Relaxed structures: Zn5S2Se2Te

Biaxial strain was applied to Zn5S2Se2Te in the (0001) plane. Positive strain is tensile. Indices refer to the conventional cell of the ordered crystal (R3m). The atoms and the rest of the lattice relaxed, so that the only stress is the imposed one.

Zn5S2Se2Te (R3m), -0.8% biaxial strain in the (0001) plane, relaxed in PBEsol (VASP):
{"group": "R3m", "cell": {"a": 3.937, "c": 49.01}, "sites": [["S", "3a", 0, 0, 0.3127], ["S", "3a", 0, 0, 0.9174], ["Se", "3a", 0, 0, 0.5194], ["Se", "3a", 0, 0, 0.7856], ["Te", "3a", 0, 0, 0.047], ["Zn", "3a", 0, 0, 0.2651], ["Zn", "3a", 0, 0, 0.4696], ["Zn", "3a", 0, 0, 0.7364], ["Zn", "3a", 0, 0, 0.8701], ["Zn", "3a", 0, 0, 0.9935]]}

Zn5S2Se2Te (R3m), +0.8% biaxial strain in the (0001) plane, relaxed in PBEsol (VASP):
{"group": "R3m", "cell": {"a": 4.001, "c": 48.515}, "sites": [["S", "3a", 0, 0, 0.0823], ["S", "3a", 0, 0, 0.687], ["Se", "3a", 0, 0, 0.2141], ["Se", "3a", 0, 0, 0.4803], ["Te", "3a", 0, 0, 0.9527], ["Zn", "3a", 0, 0, 0.0067], ["Zn", "3a", 0, 0, 0.1302], ["Zn", "3a", 0, 0, 0.264], ["Zn", "3a", 0, 0, 0.5308], ["Zn", "3a", 0, 0, 0.7351]]}

Zn5S2Se2Te (R3m), +1.6% biaxial strain in the (0001) plane, relaxed in PBEsol (VASP):
{"group": "R3m", "cell": {"a": 4.032, "c": 48.278}, "sites": [["S", "3a", 0, 0, 0.0822], ["S", "3a", 0, 0, 0.6869], ["Se", "3a", 0, 0, 0.214], ["Se", "3a", 0, 0, 0.4802], ["Te", "3a", 0, 0, 0.9525], ["Zn", "3a", 0, 0, 0.0068], ["Zn", "3a", 0, 0, 0.1304], ["Zn", "3a", 0, 0, 0.2642], ["Zn", "3a", 0, 0, 0.5309], ["Zn", "3a", 0, 0, 0.7352]]}

Zn5S2Se2Te (R3m), +1.6% biaxial strain in the (0001) plane, other dimensions held, relaxed in PBEsol (VASP):
{"group": "R3m", "cell": {"a": 4.032, "c": 48.754}, "sites": [["S", "3a", 0, 0, 0.0824], ["S", "3a", 0, 0, 0.687], ["Se", "3a", 0, 0, 0.2141], ["Se", "3a", 0, 0, 0.4803], ["Te", "3a", 0, 0, 0.9525], ["Zn", "3a", 0, 0, 0.0067], ["Zn", "3a", 0, 0, 0.1303], ["Zn", "3a", 0, 0, 0.2641], ["Zn", "3a", 0, 0, 0.5308], ["Zn", "3a", 0, 0, 0.7351]]}
